Relaxed structures: In3Al2AsSb4

Biaxial strain was applied to In3Al2AsSb4 in the (0001) plane. Positive strain is tensile. Indices refer to the conventional cell of the ordered crystal (R3m). The atoms and the rest of the lattice relaxed, so that the only stress is the imposed one.

In3Al2AsSb4 (R3m), relaxed in r2SCAN (our DFT code):
{"group": "R3m", "cell": {"a": 4.467, "c": 54.646}, "sites": [["Al", "3a", 0, 0, 0.4033], ["Al", "3a", 0, 0, 0.8012], ["As", "3a", 0, 0, 0.8462], ["In", "3a", 0, 0, 0.0028], ["In", "3a", 0, 0, 0.1944], ["In", "3a", 0, 0, 0.5987], ["Sb", "3a", 0, 0, 0.0546], ["Sb", "3a", 0, 0, 0.2463], ["Sb", "3a", 0, 0, 0.4523], ["Sb", "3a", 0, 0, 0.6503]]}

In3Al2AsSb4 (R3m), relaxed in BEEF-vdW (VASP):
{"group": "R3m", "cell": {"a": 4.54, "c": 55.6}, "sites": [["Al", "3a", 0, 0, 0.199], ["Al", "3a", 0, 0, 0.5965], ["As", "3a", 0, 0, 0.1542], ["In", "3a", 0, 0, 0.4013], ["In", "3a", 0, 0, 0.8059], ["In", "3a", 0, 0, 0.9969], ["Sb", "3a", 0, 0, 0.3496], ["Sb", "3a", 0, 0, 0.5477], ["Sb", "3a", 0, 0, 0.7539], ["Sb", "3a", 0, 0, 0.945]]}

In3Al2AsSb4 (R3m), relaxed in r2SCAN+D4 (our DFT code):
{"group": "R3m", "cell": {"a": 4.45, "c": 54.452}, "sites": [["Al", "3a", 0, 0, 0.4033], ["Al", "3a", 0, 0, 0.8012], ["As", "3a", 0, 0, 0.8462], ["In", "3a", 0, 0, 0.0028], ["In", "3a", 0, 0, 0.1944], ["In", "3a", 0, 0, 0.5987], ["Sb", "3a", 0, 0, 0.0546], ["Sb", "3a", 0, 0, 0.2462], ["Sb", "3a", 0, 0, 0.4523], ["Sb", "3a", 0, 0, 0.6503]]}

In3Al2AsSb4 (R3m), -0.5% biaxial strain in the (0001) plane, relaxed in r2SCAN (our DFT code):
{"group": "R3m", "cell": {"a": 4.444, "c": 54.795}, "sites": [["Al", "3a", 0, 0, 0.1988], ["Al", "3a", 0, 0, 0.5966], ["As", "3a", 0, 0, 0.1539], ["In", "3a", 0, 0, 0.4012], ["In", "3a", 0, 0, 0.8055], ["In", "3a", 0, 0, 0.9971], ["Sb", "3a", 0, 0, 0.3498], ["Sb", "3a", 0, 0, 0.5478], ["Sb", "3a", 0, 0, 0.7538], ["Sb", "3a", 0, 0, 0.9454]]}

In3Al2AsSb4 (R3m), -0.5% biaxial strain in the (0001) plane, relaxed in PBEsol (our DFT code):
{"group": "R3m", "cell": {"a": 4.427, "c": 54.537}, "sites": [["Al", "3a", 0, 0, 0.4033], ["Al", "3a", 0, 0, 0.8012], ["As", "3a", 0, 0, 0.8463], ["In", "3a", 0, 0, 0.0029], ["In", "3a", 0, 0, 0.1944], ["In", "3a", 0, 0, 0.5988], ["Sb", "3a", 0, 0, 0.0545], ["Sb", "3a", 0, 0, 0.2461], ["Sb", "3a", 0, 0, 0.4523], ["Sb", "3a", 0, 0, 0.6502]]}

In3Al2AsSb4 (R3m), -0.5% biaxial strain in the (0001) plane, relaxed in BEEF-vdW (VASP):
{"group": "R3m", "cell": {"a": 4.518, "c": 55.742}, "sites": [["Al", "3a", 0, 0, 0.199], ["Al", "3a", 0, 0, 0.5964], ["As", "3a", 0, 0, 0.1543], ["In", "3a", 0, 0, 0.4012], ["In", "3a", 0, 0, 0.8058], ["In", "3a", 0, 0, 0.9968], ["Sb", "3a", 0, 0, 0.3497], ["Sb", "3a", 0, 0, 0.5478], ["Sb", "3a", 0, 0, 0.754], ["Sb", "3a", 0, 0, 0.945]]}

In3Al2AsSb4 (R3m), -0.5% biaxial strain in the (0001) plane, relaxed in r2SCAN+D4 (our DFT code):
{"group": "R3m", "cell": {"a": 4.428, "c": 54.603}, "sites": [["Al", "3a", 0, 0, 0.1988], ["Al", "3a", 0, 0, 0.5967], ["As", "3a", 0, 0, 0.1539], ["In", "3a", 0, 0, 0.4012], ["In", "3a", 0, 0, 0.8055], ["In", "3a", 0, 0, 0.9971], ["Sb", "3a", 0, 0, 0.3498], ["Sb", "3a", 0, 0, 0.5478], ["Sb", "3a", 0, 0, 0.7539], ["Sb", "3a", 0, 0, 0.9454]]}

In3Al2AsSb4 (R3m), -1% biaxial strain in the (0001) plane, relaxed in r2SCAN (our DFT code):
{"group": "R3m", "cell": {"a": 4.422, "c": 54.947}, "sites": [["Al", "3a", 0, 0, 0.4034], ["Al", "3a", 0, 0, 0.8013], ["As", "3a", 0, 0, 0.846], ["In", "3a", 0, 0, 0.003], ["In", "3a", 0, 0, 0.1946], ["In", "3a", 0, 0, 0.5989], ["Sb", "3a", 0, 0, 0.0545], ["Sb", "3a", 0, 0, 0.2461], ["Sb", "3a", 0, 0, 0.4522], ["Sb", "3a", 0, 0, 0.6501]]}

In3Al2AsSb4 (R3m), -1% biaxial strain in the (0001) plane, relaxed in PBEsol (our DFT code):
{"group": "R3m", "cell": {"a": 4.404, "c": 54.702}, "sites": [["Al", "3a", 0, 0, 0.4034], ["Al", "3a", 0, 0, 0.8013], ["As", "3a", 0, 0, 0.8462], ["In", "3a", 0, 0, 0.003], ["In", "3a", 0, 0, 0.1945], ["In", "3a", 0, 0, 0.5989], ["Sb", "3a", 0, 0, 0.0544], ["Sb", "3a", 0, 0, 0.246], ["Sb", "3a", 0, 0, 0.4522], ["Sb", "3a", 0, 0, 0.6501]]}

In3Al2AsSb4 (R3m), -1% biaxial strain in the (0001) plane, relaxed in BEEF-vdW (VASP):
{"group": "R3m", "cell": {"a": 4.495, "c": 55.891}, "sites": [["Al", "3a", 0, 0, 0.1989], ["Al", "3a", 0, 0, 0.5963], ["As", "3a", 0, 0, 0.1544], ["In", "3a", 0, 0, 0.4011], ["In", "3a", 0, 0, 0.8058], ["In", "3a", 0, 0, 0.9967], ["Sb", "3a", 0, 0, 0.3497], ["Sb", "3a", 0, 0, 0.5478], ["Sb", "3a", 0, 0, 0.7541], ["Sb", "3a", 0, 0, 0.9451]]}

In3Al2AsSb4 (R3m), -1% biaxial strain in the (0001) plane, relaxed in r2SCAN+D4 (our DFT code):
{"group": "R3m", "cell": {"a": 4.406, "c": 54.757}, "sites": [["Al", "3a", 0, 0, 0.4034], ["Al", "3a", 0, 0, 0.8013], ["As", "3a", 0, 0, 0.846], ["In", "3a", 0, 0, 0.003], ["In", "3a", 0, 0, 0.1946], ["In", "3a", 0, 0, 0.5989], ["Sb", "3a", 0, 0, 0.0545], ["Sb", "3a", 0, 0, 0.246], ["Sb", "3a", 0, 0, 0.4522], ["Sb", "3a", 0, 0, 0.6501]]}

In3Al2AsSb4 (R3m), -1.5% biaxial strain in the (0001) plane, relaxed in r2SCAN (our DFT code):
{"group": "R3m", "cell": {"a": 4.4, "c": 55.1}, "sites": [["Al", "3a", 0, 0, 0.4035], ["Al", "3a", 0, 0, 0.8013], ["As", "3a", 0, 0, 0.8459], ["In", "3a", 0, 0, 0.0031], ["In", "3a", 0, 0, 0.1946], ["In", "3a", 0, 0, 0.599], ["Sb", "3a", 0, 0, 0.0544], ["Sb", "3a", 0, 0, 0.2459], ["Sb", "3a", 0, 0, 0.4521], ["Sb", "3a", 0, 0, 0.65]]}

In3Al2AsSb4 (R3m), -1.5% biaxial strain in the (0001) plane, relaxed in PBEsol (our DFT code):
{"group": "R3m", "cell": {"a": 4.382, "c": 54.87}, "sites": [["Al", "3a", 0, 0, 0.4035], ["Al", "3a", 0, 0, 0.8014], ["As", "3a", 0, 0, 0.8461], ["In", "3a", 0, 0, 0.0031], ["In", "3a", 0, 0, 0.1946], ["In", "3a", 0, 0, 0.599], ["Sb", "3a", 0, 0, 0.0544], ["Sb", "3a", 0, 0, 0.2459], ["Sb", "3a", 0, 0, 0.4521], ["Sb", "3a", 0, 0, 0.65]]}

In3Al2AsSb4 (R3m), -1.5% biaxial strain in the (0001) plane, relaxed in BEEF-vdW (VASP):
{"group": "R3m", "cell": {"a": 4.472, "c": 56.042}, "sites": [["Al", "3a", 0, 0, 0.4037], ["Al", "3a", 0, 0, 0.8011], ["As", "3a", 0, 0, 0.8455], ["In", "3a", 0, 0, 0.0034], ["In", "3a", 0, 0, 0.1943], ["In", "3a", 0, 0, 0.599], ["Sb", "3a", 0, 0, 0.0549], ["Sb", "3a", 0, 0, 0.2458], ["Sb", "3a", 0, 0, 0.4521], ["Sb", "3a", 0, 0, 0.6502]]}

In3Al2AsSb4 (R3m), -1.5% biaxial strain in the (0001) plane, relaxed in r2SCAN+D4 (our DFT code):
{"group": "R3m", "cell": {"a": 4.384, "c": 54.914}, "sites": [["Al", "3a", 0, 0, 0.1987], ["Al", "3a", 0, 0, 0.5965], ["As", "3a", 0, 0, 0.1541], ["In", "3a", 0, 0, 0.401], ["In", "3a", 0, 0, 0.8053], ["In", "3a", 0, 0, 0.9968], ["Sb", "3a", 0, 0, 0.35], ["Sb", "3a", 0, 0, 0.5479], ["Sb", "3a", 0, 0, 0.7541], ["Sb", "3a", 0, 0, 0.9456]]}

In3Al2AsSb4 (R3m), -1.5% biaxial strain in the (0001) plane, other dimensions held, relaxed in r2SCAN (our DFT code):
{"group": "R3m", "cell": {"a": 4.4, "c": 54.647}, "sites": [["Al", "3a", 0, 0, 0.4034], ["Al", "3a", 0, 0, 0.8012], ["As", "3a", 0, 0, 0.846], ["In", "3a", 0, 0, 0.003], ["In", "3a", 0, 0, 0.1946], ["In", "3a", 0, 0, 0.5989], ["Sb", "3a", 0, 0, 0.0545], ["Sb", "3a", 0, 0, 0.246], ["Sb", "3a", 0, 0, 0.4522], ["Sb", "3a", 0, 0, 0.6501]]}

In3Al2AsSb4 (R3m), -1.5% biaxial strain in the (0001) plane, other dimensions held, relaxed in PBEsol (our DFT code):
{"group": "R3m", "cell": {"a": 4.382, "c": 54.374}, "sites": [["Al", "3a", 0, 0, 0.4034], ["Al", "3a", 0, 0, 0.8013], ["As", "3a", 0, 0, 0.8462], ["In", "3a", 0, 0, 0.0031], ["In", "3a", 0, 0, 0.1944], ["In", "3a", 0, 0, 0.5989], ["Sb", "3a", 0, 0, 0.0545], ["Sb", "3a", 0, 0, 0.2459], ["Sb", "3a", 0, 0, 0.4522], ["Sb", "3a", 0, 0, 0.6501]]}

In3Al2AsSb4 (R3m), -1.5% biaxial strain in the (0001) plane, other dimensions held, relaxed in BEEF-vdW (VASP):
{"group": "R3m", "cell": {"a": 4.472, "c": 55.6}, "sites": [["Al", "3a", 0, 0, 0.4036], ["Al", "3a", 0, 0, 0.8011], ["As", "3a", 0, 0, 0.8456], ["In", "3a", 0, 0, 0.0033], ["In", "3a", 0, 0, 0.1942], ["In", "3a", 0, 0, 0.5989], ["Sb", "3a", 0, 0, 0.0549], ["Sb", "3a", 0, 0, 0.2459], ["Sb", "3a", 0, 0, 0.4522], ["Sb", "3a", 0, 0, 0.6502]]}

In3Al2AsSb4 (R3m), -1.5% biaxial strain in the (0001) plane, other dimensions held, relaxed in r2SCAN+D4 (our DFT code):
{"group": "R3m", "cell": {"a": 4.384, "c": 54.453}, "sites": [["Al", "3a", 0, 0, 0.1988], ["Al", "3a", 0, 0, 0.5966], ["As", "3a", 0, 0, 0.154], ["In", "3a", 0, 0, 0.4011], ["In", "3a", 0, 0, 0.8054], ["In", "3a", 0, 0, 0.9969], ["Sb", "3a", 0, 0, 0.3499], ["Sb", "3a", 0, 0, 0.5478], ["Sb", "3a", 0, 0, 0.754], ["Sb", "3a", 0, 0, 0.9455]]}
